Computed properties of BaRu2Ga5 (Immm)

BaRu2Ga5 was built from BaNi2Ga5 (Immm) by replacing Ni by Ru.

How was it computed?
Structure relaxed by r2SCAN in a DFT program. Relaxed separately: the hybrid HSE06 and PBEsol.

Computing times, on virtual CPUs of a shared AMD EPYC server
Method | k-points | One run
r2SCAN | 11×11×11 | 1.8 min on 2 CPUs
PBEsol | 11×11×11 | 2.3 min on 1 CPU
r2SCAN (second run) | 11×11×11 | 99 s on 2 CPUs
HSE06 | 9×9×9 | 58 s on 16 CPUs
One run is the wall time to compute the 8-atom cell from scratch, at fixed geometry with those k-points, plus any analysis of its bands, orbitals and charges, which differs between methods.

HSE06 tends to make a metal's bands too wide and its moments too large, so a GGA is often nearer to measurement. The density of states is a broadened average over interpolated bands, and can be 20% or more from the value at the Fermi level itself.

Where are the atoms?
The crystal is orthorhombic (Immm). Its primitive cell in POSCAR format:
BaRu2Ga5
1.0
-2.1507 3.5566 5.491
2.1507 -3.5566 5.491
2.1507 3.5566 -5.491
Ru Ga Ba
2 5 1
Direct
0.2859 0.7859 0.5
0.7141 0.2141 0.5
0.5 0 0.5
0.5024 0.3149 0.1874
0.4976 0.6851 0.8126
0.1275 0.3149 0.8126
0.8725 0.6851 0.1874
0 0 0

What is known of its stability?
At 0 K, PBEsol finds a vibration that is very soft or unstable.

What does the calculation predict?
Formation energy (eV/atom): r2SCAN gives −0.375, HSE06 gives −0.410, PBEsol gives −0.329
Volume per atom (Å³): r2SCAN gives 21.00, HSE06 gives 21.08, PBEsol gives 19.12
Bulk modulus (GPa): r2SCAN gives 52, PBEsol gives 56
Density of states at E_F (states/eV per atom): r2SCAN gives 0.48, HSE06 gives 0.36, PBEsol gives 0.60
Shear modulus (GPa): r2SCAN gives 28, PBEsol gives 29
Debye temperature from elasticity (K): r2SCAN gives 244, PBEsol gives 244
Highest phonon at Γ (cm⁻¹): PBEsol gives 311

It has no band gap in r2SCAN, and the states at the Fermi level are mainly Ga p and Ru d. It has none in HSE06 either. The machine-learned potential SevenNet-0 has no result, as it relaxes the crystal to another structure.